Relaxed structures: TaNbSe2Te2

The amount of In in TaNbSe2Te2 was varied, by putting it in place of one Nb atom in cells of 54 and 24 atoms. In each cell the atoms and the lattice relaxed.

TaNbSe2Te2 (P-6m2), relaxed in r2SCAN+rVV10 (VASP):
{"group": "P-6m2", "cell": {"a": 3.58, "c": 13.512}, "sites": [["Nb", "1b", 0, 0, 0.5], ["Se", "2i", "2/3", "1/3", 0.3792], ["Ta", "1e", "2/3", "1/3", 0], ["Te", "2g", 0, 0, 0.1377]]}

In substituting for Nb in TaNbSe2Te2 (P-6m2), 11.1% In, relaxed in PBE+D3(BJ) (VASP):
{"group": "P-6m2", "cell": {"a": 10.601, "c": 13.044}, "sites": [["In", "1b", 0, 0, 0.5], ["Nb", "1d", "1/3", "2/3", 0.5], ["Nb", "1f", "2/3", "1/3", 0.5], ["Nb", "6m", 0.3451, 0.0035, 0.5], ["Se", "6n", 0.2215, 0.443, 0.3757], ["Se", "6n", 0.2417, 0.1208, 0.3726], ["Se", "6n", 0.5571, 0.1142, 0.3706], ["Ta", "3j", 0.217, 0.1085, 0], ["Ta", "3j", 0.2281, 0.4562, 0], ["Ta", "3j", 0.5441, 0.0882, 0], ["Te", "2g", 0, 0, 0.1496], ["Te", "2h", "1/3", "2/3", 0.1516], ["Te", "2i", "2/3", "1/3", 0.1301], ["Te", "12o", 0.003, 0.3322, 0.1456]]}

In substituting for Nb in TaNbSe2Te2 (P-6m2), 25% In, relaxed in PBE+D3(BJ) (VASP):
{"group": "P-6m2", "cell": {"a": 7.14, "c": 12.999}, "sites": [["In", "1b", 0, 0, 0.5], ["Nb", "3k", 0.5075, 0.0149, 0.5], ["Se", "2h", "1/3", "2/3", 0.3785], ["Se", "6n", 0.3507, 0.1754, 0.3679], ["Ta", "1c", "1/3", "2/3", 0], ["Ta", "3j", 0.3532, 0.1766, 0], ["Te", "2g", 0, 0, 0.1353], ["Te", "6n", 0.0025, 0.5013, 0.1465]]}

In substituting for Nb in TaNbSe2Te2 (P-6m2), 25% In, relaxed in r2SCAN+rVV10 (VASP):
{"group": "P-6m2", "cell": {"a": 7.251, "c": 13.495}, "sites": [["In", "1b", 0, 0, 0.5], ["Nb", "3k", 0.5094, 0.0188, 0.5], ["Se", "2h", "1/3", "2/3", 0.3833], ["Se", "6n", 0.3483, 0.1741, 0.3739], ["Ta", "1c", "1/3", "2/3", 0], ["Ta", "3j", 0.355, 0.1775, 0], ["Te", "2g", 0, 0, 0.1282], ["Te", "6n", 0.0028, 0.5014, 0.1391]]}
